Relaxed structures: BaAg2S2

The amount of K in BaAg2S2 was varied, by putting it in place of one Ba atom in cells of 30 and 20 atoms. In each cell the atoms and the lattice relaxed.

K substituting for Ba in BaAg2S2 (P-3m1), 16.7% K, relaxed in PBEsol (VASP):
{"group": "P-31m", "cell": {"a": 7.39, "c": 14.372}, "sites": [["Ag", "6k", 0, 0.3331, 0.8173], ["Ag", "6k", 0, 0.3336, 0.314], ["Ba", "1b", 0, 0, 0.5], ["Ba", "2c", "1/3", "2/3", 0], ["Ba", "2d", "1/3", "2/3", 0.5], ["K", "1a", 0, 0, 0], ["S", "6k", 0, 0.3332, 0.6296], ["S", "6k", 0, 0.3346, 0.1327]]}

K substituting for Ba in BaAg2S2 (P-3m1), 25% K, relaxed in PBEsol (VASP):
{"group": "C2/m", "cell": {"a": 14.419, "b": 8.503, "c": 10.294, "beta": 134.32}, "sites": [["Ag", "4i", 0.1492, 0, 0.6666], ["Ag", "4i", 0.1517, 0.5, 0.6696], ["Ag", "8j", 0.1008, 0.2483, 0.833], ["Ba", "2b", 0, 0.5, 0], ["Ba", "4f", 0.25, 0.25, 0.5], ["K", "2a", 0, 0, 0], ["S", "4i", 0.0356, 0.5, 0.3341], ["S", "4i", 0.0357, 0, 0.3348], ["S", "8j", 0.2157, 0.2509, 0.1666]]}
